Crystal record: Sn2CSi5 (Cmm2)

Sn2CSi5 was derived from Sn2GeSi5 (Cmm2; itself made from GeSi7 by substitution) by replacing Ge by C.

Method
VASP relaxed the cell in PBE, with PBE PAW potentials (C, Si, Sn_d), a 520 eV cutoff, Gaussian smearing of 0.1 eV. A copy was also relaxed with the machine-learned potential PET-OMat-S.

Computing times, on virtual CPUs of a shared server
Method | k-points | One run
PBE (VASP) | 6×6×6 | 3.1 min on 1 CPU
PET-OMat-S | n/a | under 1 s on 1 CPU
One run is the wall time to compute the 8-atom cell from scratch, at fixed geometry with those k-points, plus any analysis of its bands, orbitals and charges, which differs between methods.

The formation energy's elemental references include diamond-cubic C.

Structure
The crystal is orthorhombic (Cmm2). Its primitive cell in POSCAR format:
Sn2CSi5
1.0
3.8248 -3.9088 0
3.8248 3.9088 0
0 0 5.5564
Si C Sn
5 1 2
Direct
0.5 0.5 0.9638
0 0.5 0.5338
0.5 0 0.5338
0.2191 0.2191 0.7726
0.7809 0.7809 0.7726
0 0 0.9716
0.7659 0.2341 0.226
0.2341 0.7659 0.226

Properties
Formation energy (eV/atom): PBE gives 0.351, PET-OMat-S gives 0.330
Volume per atom (Å³): PBE gives 20.77, PET-OMat-S gives 20.74
Bulk modulus (GPa): PET-OMat-S gives 81

It has no band gap in PBE. The tight-binding model GFN1-xTB has no result, as it relaxes the crystal to another structure.

Stability
At 0 K, PET-OMat-S finds no imaginary vibration in a supercell of 64 atoms. In PBE it is unstable against its elements.